Orthorhombic TaGeTe4 from first principles

The starting structure is a calculated one from the Alexandria database (agm002152825).

Our DFT code relaxed the cell in r2SCAN+D3(BJ), with our DFT code's soft PAW datasets, plane waves to 500 eV, Gaussian smearing of 0.1 eV. That geometry also served for the hybrid HSE06+D3(BJ) (our DFT code). A copy was also relaxed with rVV10 (our DFT code).

Computing times, on virtual CPUs of a shared AMD EPYC server
Method | k-points | One run
r2SCAN+D3(BJ) (our DFT code) | 7×7×3 | 76 s on 2 CPUs
r2SCAN+D3(BJ) (VASP) | 7×7×3 | not given
rVV10 (our DFT code) | 7×7×3 | 2.2 min on 1 CPU
r2SCAN (our DFT code) | 7×7×3 | 96 s on 1 CPU
r2SCAN-L (VASP) | 7×7×3 | not given
MS-PBEl (VASP) | 7×7×3 | not given
HSE06+D3(BJ) (our DFT code) | 7×7×3 | 2.2 min on 12 CPUs
One run is the wall time to compute the 12-atom cell from scratch, at fixed geometry with those k-points, plus any analysis of its bands, orbitals and charges, which differs between methods.

HSE06+D3(BJ) tends to make a metal's bands too wide and its moments too large, so a GGA is often nearer to measurement. The density of states is a broadened average over interpolated bands, and can be 20% or more from the value at the Fermi level itself.

Property | Method and value
Formation energy (eV/atom) | r2SCAN+D3(BJ) gives −0.208, rVV10 gives −0.122
Volume per atom (Å³) | r2SCAN+D3(BJ) gives 28.15, rVV10 gives 29.48
Density of states within 0.4 eV of E_F (states/eV per atom) | r2SCAN+D3(BJ) gives 0.38, HSE06+D3(BJ) gives 0.33, rVV10 gives 0.43

It has no band gap in r2SCAN+D3(BJ), and the states at the Fermi level are mainly Te p and Ta d. It has none in HSE06+D3(BJ) either.

data_TaGeTe4
_symmetry_space_group_name_H-M 'Cmc21'
_symmetry_Int_Tables_number 36
_cell_length_a 3.828
_cell_length_b 16.2
_cell_length_c 10.894
_cell_angle_alpha 90
_cell_angle_beta 90
_cell_angle_gamma 90
loop_
_atom_site_label
_atom_site_fract_x
_atom_site_fract_y
_atom_site_fract_z
Ge1 0 0.2323 0.9955
Te1 0 0.025 0.258
Te2 0 0.1138 0.4994
Te3 0 0.2733 0.2354
Te4 0 0.6203 0.0394
Ta1 0 0.6498 0.3122